Relaxed structures: LiBS2

Hydrostatic pressure was applied to LiBS2. The atoms and the lattice relaxed at each pressure.

LiBS2 (R3m), at 2 GPa, relaxed in PBE (GPAW):
{"group": "R3m", "cell": {"a": 3.342, "c": 18.503}, "sites": [["B", "3a", 0, 0, 0.239], ["Li", "3a", 0, 0, 0.7498], ["S", "3a", 0, 0, 0.1438], ["S", "3a", 0, 0, 0.6174]]}

LiBS2 (R3m), at 4 GPa, relaxed in PBE (GPAW):
{"group": "R3m", "cell": {"a": 3.312, "c": 18.319}, "sites": [["B", "3a", 0, 0, 0.7606], ["Li", "3a", 0, 0, 0.2508], ["S", "3a", 0, 0, 0.382], ["S", "3a", 0, 0, 0.8565]]}

LiBS2 (R3m), at 6 GPa, relaxed in PBE (GPAW):
{"group": "R3m", "cell": {"a": 3.286, "c": 18.16}, "sites": [["B", "3a", 0, 0, 0.2397], ["Li", "3a", 0, 0, 0.7487], ["S", "3a", 0, 0, 0.1431], ["S", "3a", 0, 0, 0.6185]]}

LiBS2 (R3m), at 8 GPa, relaxed in PBE (GPAW):
{"group": "R3m", "cell": {"a": 3.262, "c": 18.02}, "sites": [["B", "3a", 0, 0, 0.24], ["Li", "3a", 0, 0, 0.7483], ["S", "3a", 0, 0, 0.1428], ["S", "3a", 0, 0, 0.6189]]}
